Relaxed structures: P

One point defect at a time was put into pure P: P vacancy; P interstitial. The perfect cell has 24 atoms. Its lattice was held, and the atoms relaxed.

A neutral P vacancy in P (Cmce), 24-atom cell, relaxed in PBE+D3(BJ) (Quantum ESPRESSO):
23
Lattice="-4.9856 -5.0954 -4.1613 4.9856 5.0954 -4.1613 4.9856 -5.0954 -4.1613" pbc="T T T"
P 5.453 -4.391 -9.556
P 3.398 -4.137 -8.556
P -0.068 -6.049 -8.096
P 4.998 -1.137 -8.071
P 3.205 -6.273 -7.952
P 1.71 -1.134 -8.026
P 8.348 -1.021 -8.048
P -1.826 -5.968 -6.741
P 0.036 -1.191 -6.561
P 6.674 -1.078 -6.583
P 1.506 -6.172 -6.494
P 3.361 -1.011 -6.526
P 4.976 -4.073 -5.982
P 3.34 1.141 -6.039
P 6.792 1.078 -5.98
P 1.615 -3.995 -5.946
P -1.718 -3.891 -5.912
P 5.018 1.187 -4.6
P 3.322 -3.956 -4.488
P -3.38 -4.058 -4.434
P -0.04 -4.041 -4.426
P 1.428 -0.974 -4.016
P -0.061 -1.17 -2.374

A neutral P interstitial in P (Cmce), 24-atom cell, relaxed in PBE+D3(BJ) (Quantum ESPRESSO):
25
Lattice="-4.9856 -5.0954 -4.1613 4.9856 5.0954 -4.1613 4.9856 -5.0954 -4.1613" pbc="T T T"
P 4.986 -3.76 -10.014
P 3.259 -3.971 -8.571
P 4.986 -1.128 -8.074
P 3.34 -6.145 -8.004
P 1.562 -1.007 -8.025
P 8.409 -1.007 -8.025
P 0 -6.431 -7.911
P 0 -3.091 -7.306
P 3.273 -1.202 -6.587
P 6.698 -1.202 -6.587
P -1.698 -6.142 -6.466
P 1.698 -6.142 -6.466
P 0 -0.83 -6.399
P 3.238 0.996 -6.104
P 6.734 0.996 -6.104
P -1.617 -3.974 -5.867
P 1.617 -3.974 -5.867
P 4.986 -4.024 -5.886
P 4.986 0.664 -4.771
P 1.726 1.124 -4.41
P 0 -4.023 -4.279
P -3.364 -3.919 -4.345
P 3.364 -3.919 -4.345
P 1.646 -1.05 -3.843
P 0 -1.108 -2.318
